Relaxed structures: AgGeSiP3

In AgGeSiP3, a fraction x of the P atoms was replaced by As. Every composition used one cell of 12 atoms with 6 of these sites, and the atoms and the lattice relaxed.

AgGeSiP3 (P1), relaxed in PBEsol (our DFT code):
12
Lattice="6.3371 1.8777 0.0066 3.919 -1.8796 5.0027 2.4193 -3.7574 -4.9956" pbc="T T T"
Ag 8.751 -1.883 -4.979
Si 5.863 -3.757 -3.296
P 3.637 -3.756 -2.894
Ge 2.917 -1.878 -1.653
Ge 9.255 -3.757 -1.647
P 6.979 -3.761 -1.401
P 6.979 -0.003 -1.401
Ag 6.333 -1.883 0.017
P 10.283 -3.758 0.472
P 3.946 -1.878 0.465
Si 9.781 -1.879 1.707
P 7.556 -1.879 2.109

AgGeSiAsP2 (P1), relaxed in r2SCAN (our DFT code):
12
Lattice="6.4896 1.8978 -0.0109 3.9994 -1.8999 5.1019 2.4914 -3.7974 -5.112" pbc="T T T"
As 3.754 -3.792 -2.999
Ge 3.025 -1.875 -1.648
P 7.215 -3.761 -1.538
As 7.132 -0.009 -1.403
Ag 6.369 -5.533 -0.066
Ag 6.475 -2.038 0.084
P 10.48 -3.793 0.437
P 4.045 -1.924 0.48
Si 9.978 -1.91 1.704
Si 3.594 -0.005 1.699
P 7.752 -1.919 2.181
Ge 7.003 -0.036 3.403

AgGeSiAsP2 (P1), relaxed in HSE06 (our DFT code):
12
Lattice="6.4936 1.8936 -0.0132 3.9999 -1.8953 5.1083 2.4955 -3.7914 -5.1226" pbc="T T T"
As 3.763 -3.788 -2.998
Ge 3.026 -1.875 -1.656
P 7.226 -3.751 -1.553
As 7.144 -0.008 -1.418
Ag 6.376 -5.527 -0.064
Ag 6.478 -2.025 0.086
P 10.477 -3.788 0.428
P 4.036 -1.921 0.473
Si 9.986 -1.907 1.703
Si 3.596 -0.006 1.704
P 7.762 -1.916 2.191
Ge 7.003 -0.037 3.404

AgGeSiAs2P (P1), relaxed in PBEsol (our DFT code):
12
Lattice="6.5876 1.9276 -0.0046 4.0653 -1.9322 5.1236 2.5251 -3.8606 -5.1273" pbc="T T T"
As 3.8 -3.86 -2.997
Ge 9.678 -3.862 -1.647
Ge 3.089 -1.929 -1.643
As 7.274 -3.866 -1.431
As 7.273 -0.006 -1.432
Ag 13.053 -3.87 -0.004
Ag 6.464 -1.937 0
P 10.694 -3.861 0.482
P 4.105 -1.929 0.486
Si 10.201 -1.932 1.67
Si 3.612 0.001 1.675
As 7.864 -1.932 2.127

AgGeSiAs2P (P1), relaxed in r2SCAN (our DFT code):
12
Lattice="6.6156 1.9301 -0.0156 4.0713 -1.9251 5.1569 2.5418 -3.8566 -5.1748" pbc="T T T"
As 3.833 -3.855 -3.009
Ge 9.712 -3.853 -1.686
Ge 3.098 -1.928 -1.669
As 7.319 -3.852 -1.484
As 7.321 0.004 -1.483
Ag 13.1 -3.85 -0.018
Ag 6.485 -1.924 -0.001
P 10.71 -3.855 0.455
P 4.095 -1.929 0.472
Si 10.24 -1.926 1.676
Si 3.626 0 1.693
As 7.906 -1.925 2.149

Ag2Ge2Si2As5P (P1), relaxed in r2SCAN (our DFT code):
12
Lattice="6.6427 1.9485 -0.017 4.0887 -1.9494 5.2145 2.5534 -3.8938 -5.2287" pbc="T T T"
As 3.841 -3.887 -3.026
Ge 9.719 -3.889 -1.749
Ge 3.1 -1.943 -1.679
As 7.336 -3.878 -1.507
As 7.342 -0.032 -1.491
Ag 6.49 -1.965 0.004
As 10.805 -3.89 0.447
P 4.092 -1.943 0.491
Si 10.255 -1.898 1.729
Si 3.615 -0.042 1.739
As 7.911 -1.947 2.171
Ag 4.115 -1.952 5.2

Ag2Ge2Si2As5P (P1), relaxed in HSE06 (our DFT code):
12
Lattice="6.6464 1.9436 -0.0171 4.091 -1.9446 5.2224 2.5551 -3.8848 -5.2371" pbc="T T T"
As 3.848 -3.877 -3.022
Ge 9.722 -3.881 -1.753
Ge 3.098 -1.939 -1.685
As 7.345 -3.866 -1.519
As 7.352 -0.032 -1.504
Ag 6.496 -1.959 0.014
Ag 0.028 -0.001 -0.009
As 10.805 -3.881 0.441
P 4.08 -1.94 0.483
Si 10.263 -1.896 1.734
Si 3.618 -0.04 1.744
As 7.921 -1.945 2.183

AgGeSiAs3 (P1), relaxed in PBEsol (our DFT code):
12
Lattice="6.6397 1.9688 -0.0074 4.0944 -1.9695 5.2409 2.5458 -3.9386 -5.2482" pbc="T T T"
Si 6.13 -3.938 -3.468
As 3.789 -3.938 -3.06
Ge 9.708 -3.939 -1.735
Ge 3.068 -1.969 -1.727
As 7.308 -3.939 -1.466
As 7.308 -0.001 -1.466
Ag 6.649 -1.97 -0.031
As 10.806 -3.939 0.481
As 4.166 -1.969 0.488
Si 10.224 -1.969 1.773
As 7.883 -1.97 2.181
Ag 4.103 -1.97 5.218

AgGeSiAs3 (P1), relaxed in SG4 (VASP):
12
Lattice="6.6307 1.9595 -0.0119 4.0854 -1.9608 5.2383 2.546 -3.92 -5.2497" pbc="T T T"
Si 6.124 -3.92 -3.473
As 3.788 -3.92 -3.061
Ge 9.697 -3.921 -1.74
Ge 3.066 -1.96 -1.728
As 7.302 -3.922 -1.476
As 7.302 -0.001 -1.476
Ag 6.637 -1.962 -0.03
As 10.788 -3.92 0.474
As 4.157 -1.96 0.485
Si 10.209 -1.96 1.765
As 7.873 -1.961 2.177
Ag 4.091 -1.962 5.22

AgGeSiAs3 (P1), relaxed in r2SCAN (our DFT code):
12
Lattice="6.6634 1.9705 -0.0157 4.1024 -1.9708 5.2668 2.5611 -3.941 -5.2821" pbc="T T T"
Si 6.16 -3.939 -3.494
As 3.823 -3.939 -3.059
Ge 9.74 -3.939 -1.76
Ge 3.077 -1.969 -1.744
As 7.349 -3.945 -1.512
As 7.349 -0.003 -1.512
Ag 6.669 -1.975 -0.027
As 10.817 -3.939 0.465
As 4.153 -1.969 0.481
Si 10.262 -1.969 1.773
As 7.925 -1.969 2.207
Ag 4.108 -1.975 5.255

AgGeSiAs3 (P1), relaxed in HSE06 (our DFT code):
12
Lattice="6.6709 1.9662 -0.0141 4.108 -1.9656 5.2728 2.5625 -3.9316 -5.287" pbc="T T T"
Si 6.168 -3.931 -3.495
As 3.832 -3.93 -3.053
Ge 9.748 -3.93 -1.76
Ge 3.077 -1.965 -1.746
As 7.363 -3.933 -1.522
As 7.364 -0.001 -1.522
Ag 6.673 -1.968 -0.018
Ag 0.002 -0.002 -0.004
As 10.819 -3.93 0.462
As 4.148 -1.965 0.476
Si 10.276 -1.964 1.778
As 7.94 -1.964 2.22
